Ag2CdSnSe2Te2 (C2)

This crystal was built from Ag2HgSnSe2Te2 (C2) by replacing Hg by Cd.

Method
r2SCAN: meta-GGA DFT (VASP), gave the structure
HSE06: hybrid DFT (VASP), relaxed for itself
PBEsol: plane-wave DFT (VASP), relaxed for itself
PET-OMat-S: machine-learned potential, relaxed for itself

Computing times, on virtual CPUs of a shared AMD EPYC server
Method | k-points | One run
r2SCAN (VASP) | 5×5×5 | 3 min on 4 CPUs
PBEsol (VASP) | 5×5×5 | 3.7 min on 1 CPU
mBJ (VASP) | 5×5×5 | 3.3 min on 2 CPUs
r2SCANh (VASP) | 3×3×3 | 8.2 min on 16 CPUs
HSE06 (VASP) | 3×3×3 | 6.8 min on 16 CPUs
PET-OMat-S | n/a | under 1 s on 1 CPU
One run is the wall time to compute the 8-atom cell from scratch, at fixed geometry with those k-points, plus any analysis of its bands, orbitals and charges, which differs between methods. Semilocal runs correct the energies, forces and stresses of r2SCANh (VASP) and HSE06 (VASP) for a coarse k-mesh, and a single run's time leaves them out.

Spin-orbit coupling is left out of the properties listed below, though the crystal holds Te. The HSE06 k-mesh is coarse, which can put its gap about 0.1 eV off.

Structure
Monoclinic, C2 (No. 5), with a = 14.080 Å, b = 6.241 Å, c = 6.217 Å, β = 115.5°
Se 4c (0.1211, 0.248, 0.374)
Ag 4c (0.2503, 0.496, 0.722)
Sn 2b (0, 0.022, 1/2)
Te 4c (0.3680, 0.261, 0.129)
Cd 2a (0, 0.495, 0)

Cd has 2 Se at 2.70 and 2 Te at 2.85 Å; Ag has 2 Se at 2.64 to 2.65 and 2 Te at 2.77 to 2.78 Å; Sn has 2 Se at 2.58 and 2 Te at 2.78 Å.

Properties
Band gap (eV): r2SCAN gives 0.18, HSE06 gives 0.69, PBEsol gives 0.03
Formation energy (eV/atom): r2SCAN gives −0.335, HSE06 gives −0.380, PBEsol gives −0.218, PET-OMat-S gives −0.288
Volume per atom (Å³): r2SCAN gives 30.83, HSE06 gives 31.02, PBEsol gives 29.89, PET-OMat-S gives 31.79
Bulk modulus (GPa): r2SCAN gives 45, PBEsol gives 48, PET-OMat-S gives 39
Harmonic-mean electron mass (m_e): HSE06 gives 0.082
Harmonic-mean hole mass (m_e): HSE06 gives 0.22
Shear modulus (GPa): r2SCAN gives 13, PBEsol gives 13, PET-OMat-S gives 13
Debye temperature from elasticity (K): r2SCAN gives 161, PBEsol gives 162, PET-OMat-S gives 161

The r2SCAN gap is so narrow that the bands may be crossed or inverted.

Stability
At 0 K, PBEsol finds no imaginary vibration at the zone centre.